Relaxed structures: Cs3CoBr5

In Cs3CoBr5, the spins of the Co atoms were started parallel, alternating in sign from one plane of Co to the next, or absent. The atoms, the lattice and the sizes of the moments relaxed in each state.

Cs3CoBr5 (I4/mcm), spins ferromagnetic, relaxed in PBE (Quantum ESPRESSO):
{"group": "I4/mcm", "cell": {"a": 9.883, "c": 15.296}, "sites": [["Br", "4c", 0, 0, 0], ["Br", "16l", 0.138, 0.362, 0.3432], ["Co", "4b", 0, 0.5, 0.25], ["Cs", "4a", 0, 0, 0.25], ["Cs", "8h", 0.1647, 0.3353, 0]]}

Cs3CoBr5 (I4/mcm), spins ferromagnetic, relaxed in PBEsol (SIESTA):
{"group": "I4/mcm", "cell": {"a": 9.53, "c": 14.79}, "sites": [["Br", "4c", 0, 0, 0], ["Br", "16l", 0.1427, 0.3573, 0.3436], ["Co", "4b", 0, 0.5, 0.25], ["Cs", "4a", 0, 0, 0.25], ["Cs", "8h", 0.1595, 0.3405, 0]]}

Cs3CoBr5 (I4/mcm), spins alternating (101) planes, relaxed in PBE (Quantum ESPRESSO):
{"group": "I4/mcm", "cell": {"a": 9.884, "c": 15.294}, "sites": [["Br", "4c", 0, 0, 0], ["Br", "16l", 0.138, 0.362, 0.1567], ["Co", "4b", 0, 0.5, 0.25], ["Cs", "4a", 0, 0, 0.25], ["Cs", "8h", 0.1647, 0.3353, 0.5]]}

Cs3CoBr5 (I4/mcm), spins alternating (101) planes, relaxed in PBEsol (SIESTA):
{"group": "I4/mcm", "cell": {"a": 9.531, "c": 14.785}, "sites": [["Br", "4c", 0, 0, 0], ["Br", "16l", 0.1427, 0.3573, 0.1564], ["Co", "4b", 0, 0.5, 0.25], ["Cs", "4a", 0, 0, 0.25], ["Cs", "8h", 0.1595, 0.3405, 0.5]]}

Cs3CoBr5 (I4/mcm), no spin, relaxed in PBE (Quantum ESPRESSO) (doubtful):
{"group": "I4/mcm", "cell": {"a": 9.917, "c": 15.032}, "sites": [["Br", "4c", 0, 0, 0], ["Br", "16l", 0.1348, 0.3652, 0.3441], ["Co", "4b", 0, 0.5, 0.25], ["Cs", "4a", 0, 0, 0.25], ["Cs", "8h", 0.1648, 0.3352, 0]]}

Cs3CoBr5 (I4/mcm), no spin, relaxed in PBEsol (SIESTA):
{"group": "I4/mcm", "cell": {"a": 9.637, "c": 14.21}, "sites": [["Br", "4c", 0, 0, 0], ["Br", "16l", 0.1428, 0.3572, 0.3405], ["Co", "4b", 0, 0.5, 0.25], ["Cs", "4a", 0, 0, 0.25], ["Cs", "8h", 0.1583, 0.3417, 0]]}
